Relaxed structures: CsVCl3

In CsVCl3, every V atom was replaced by Nb or Ta. Each began in the structure of CsVCl3, and the atoms and the lattice relaxed within its symmetry.

CsVCl3 (P63/mmc), spin-polarized, relaxed in PBEsol (Quantum ESPRESSO):
{"group": "P6_3/mmc", "cell": {"a": 7.172, "c": 5.762}, "sites": [["Cl", "6h", 0.1565, 0.3131, 0.25], ["Cs", "2d", "1/3", "2/3", 0.75], ["V", "2a", 0, 0, 0]]}

CsNbCl3 (P63/mmc), held on the lattice of CsVCl3, relaxed in PBEsol (Quantum ESPRESSO):
{"group": "P6_3/mmc", "cell": {"a": 7.181, "c": 5.714}, "sites": [["Cl", "6h", 0.1701, 0.3402, 0.25], ["Cs", "2d", "1/3", "2/3", 0.75], ["Nb", "2a", 0, 0, 0]]}
